Relaxed structures: Lu2Sn2O7

In Lu2Sn2O7, every Sn atom was replaced by Si, Hf or Pb. Each began in the structure of Lu2Sn2O7, and the atoms and the lattice relaxed within its symmetry.

Lu2Sn2O7 (Fd-3m), relaxed in r2SCAN+D3(BJ)-ATM:
{"group": "Fd-3m", "origin": 2, "cell": {"a": 10.281}, "sites": [["Lu", "16c", 0, 0, 0], ["O", "8a", 0.125, 0.125, 0.125], ["O", "48f", 0.0903, 0.375, 0.875], ["Sn", "16d", 0, 0, 0.5]]}

Lu2Pb2O7 (Fd-3m), relaxed in r2SCAN:
{"group": "Fd-3m", "origin": 2, "cell": {"a": 10.559}, "sites": [["Lu", "16c", 0, 0, 0], ["O", "8a", 0.125, 0.125, 0.125], ["O", "48f", 0.101, 0.375, 0.875], ["Pb", "16d", 0, 0, 0.5]]}

Lu2Pb2O7 (Fd-3m), relaxed in PBEsol:
{"group": "Fd-3m", "origin": 2, "cell": {"a": 10.542}, "sites": [["Lu", "16c", 0, 0, 0], ["O", "8a", 0.125, 0.125, 0.125], ["O", "48f", 0.1027, 0.375, 0.875], ["Pb", "16d", 0, 0, 0.5]]}

Lu2Pb2O7 (Fd-3m), held on the lattice of Lu2Sn2O7, relaxed in r2SCAN:
{"group": "Fd-3m", "origin": 2, "cell": {"a": 10.3}, "sites": [["Lu", "16c", 0, 0, 0], ["O", "8a", 0.125, 0.125, 0.125], ["O", "48f", 0.1029, 0.375, 0.875], ["Pb", "16d", 0, 0, 0.5]]}

Lu2Pb2O7 (Fd-3m), held on the lattice of Lu2Sn2O7, relaxed in PBEsol:
{"group": "Fd-3m", "origin": 2, "cell": {"a": 10.29}, "sites": [["Lu", "16c", 0, 0, 0], ["O", "8a", 0.125, 0.125, 0.125], ["O", "48f", 0.1045, 0.375, 0.875], ["Pb", "16d", 0, 0, 0.5]]}
